Relaxed structures: TiSe2

Biaxial strain was applied to TiSe2 in the (0001) plane. Positive strain is tensile. The atoms and the rest of the lattice relaxed, so that the only stress is the imposed one.

TiSe2 (P-3m1), -2% biaxial strain in the (0001) plane, relaxed in r2SCAN+D3(BJ) (VASP):
{"group": "P-3m1", "cell": {"a": 3.464, "c": 6.111}, "sites": [["Se", "2d", "1/3", "2/3", 0.2537], ["Ti", "1a", 0, 0, 0]]}

TiSe2 (P-3m1), -2% biaxial strain in the (0001) plane, relaxed in rev-vdW-DF2 (VASP):
{"group": "P-3m1", "cell": {"a": 3.45, "c": 6.064}, "sites": [["Se", "2d", "1/3", "2/3", 0.2603], ["Ti", "1a", 0, 0, 0]]}

TiSe2 (P-3m1), -2% biaxial strain in the (0001) plane, relaxed in LDA (GPAW):
{"group": "P-3m1", "cell": {"a": 3.37, "c": 5.855}, "sites": [["Se", "2d", "1/3", "2/3", 0.2682], ["Ti", "1a", 0, 0, 0]]}

TiSe2 (P-3m1), -1% biaxial strain in the (0001) plane, relaxed in r2SCAN+D3(BJ) (VASP):
{"group": "P-3m1", "cell": {"a": 3.5, "c": 6.072}, "sites": [["Se", "2d", "1/3", "2/3", 0.253], ["Ti", "1a", 0, 0, 0]]}

TiSe2 (P-3m1), -1% biaxial strain in the (0001) plane, relaxed in rev-vdW-DF2 (VASP):
{"group": "P-3m1", "cell": {"a": 3.485, "c": 6.017}, "sites": [["Se", "2d", "1/3", "2/3", 0.2597], ["Ti", "1a", 0, 0, 0]]}

TiSe2 (P-3m1), -1% biaxial strain in the (0001) plane, relaxed in LDA (GPAW):
{"group": "P-3m1", "cell": {"a": 3.405, "c": 5.817}, "sites": [["Se", "2d", "1/3", "2/3", 0.2673], ["Ti", "1a", 0, 0, 0]]}

TiSe2 (P-3m1), +1% biaxial strain in the (0001) plane, relaxed in r2SCAN+D3(BJ) (VASP):
{"group": "P-3m1", "cell": {"a": 3.57, "c": 5.987}, "sites": [["Se", "2d", "1/3", "2/3", 0.2518], ["Ti", "1a", 0, 0, 0]]}

TiSe2 (P-3m1), +1% biaxial strain in the (0001) plane, relaxed in rev-vdW-DF2 (VASP):
{"group": "P-3m1", "cell": {"a": 3.556, "c": 5.949}, "sites": [["Se", "2d", "1/3", "2/3", 0.2577], ["Ti", "1a", 0, 0, 0]]}

TiSe2 (P-3m1), +1% biaxial strain in the (0001) plane, relaxed in LDA (GPAW):
{"group": "P-3m1", "cell": {"a": 3.473, "c": 5.752}, "sites": [["Se", "2d", "1/3", "2/3", 0.265], ["Ti", "1a", 0, 0, 0]]}

TiSe2 (P-3m1), +2% biaxial strain in the (0001) plane, relaxed in r2SCAN+D3(BJ) (VASP):
{"group": "P-3m1", "cell": {"a": 3.606, "c": 5.938}, "sites": [["Se", "2d", "1/3", "2/3", 0.2513], ["Ti", "1a", 0, 0, 0]]}

TiSe2 (P-3m1), +2% biaxial strain in the (0001) plane, relaxed in rev-vdW-DF2 (VASP):
{"group": "P-3m1", "cell": {"a": 3.591, "c": 5.919}, "sites": [["Se", "2d", "1/3", "2/3", 0.2566], ["Ti", "1a", 0, 0, 0]]}

TiSe2 (P-3m1), +2% biaxial strain in the (0001) plane, relaxed in LDA (GPAW):
{"group": "P-3m1", "cell": {"a": 3.508, "c": 5.723}, "sites": [["Se", "2d", "1/3", "2/3", 0.2638], ["Ti", "1a", 0, 0, 0]]}

TiSe2 (P-3m1), +2% biaxial strain in the (0001) plane, other dimensions held, relaxed in r2SCAN+D3(BJ) (VASP):
{"group": "P-3m1", "cell": {"a": 3.606, "c": 6.036}, "sites": [["Se", "2d", "1/3", "2/3", 0.2479], ["Ti", "1a", 0, 0, 0]]}

TiSe2 (P-3m1), +2% biaxial strain in the (0001) plane, other dimensions held, relaxed in rev-vdW-DF2 (VASP):
{"group": "P-3m1", "cell": {"a": 3.591, "c": 5.981}, "sites": [["Se", "2d", "1/3", "2/3", 0.2544], ["Ti", "1a", 0, 0, 0]]}

TiSe2 (P-3m1), +2% biaxial strain in the (0001) plane, other dimensions held, relaxed in LDA (GPAW):
{"group": "P-3m1", "cell": {"a": 3.508, "c": 5.783}, "sites": [["Se", "2d", "1/3", "2/3", 0.2616], ["Ti", "1a", 0, 0, 0]]}
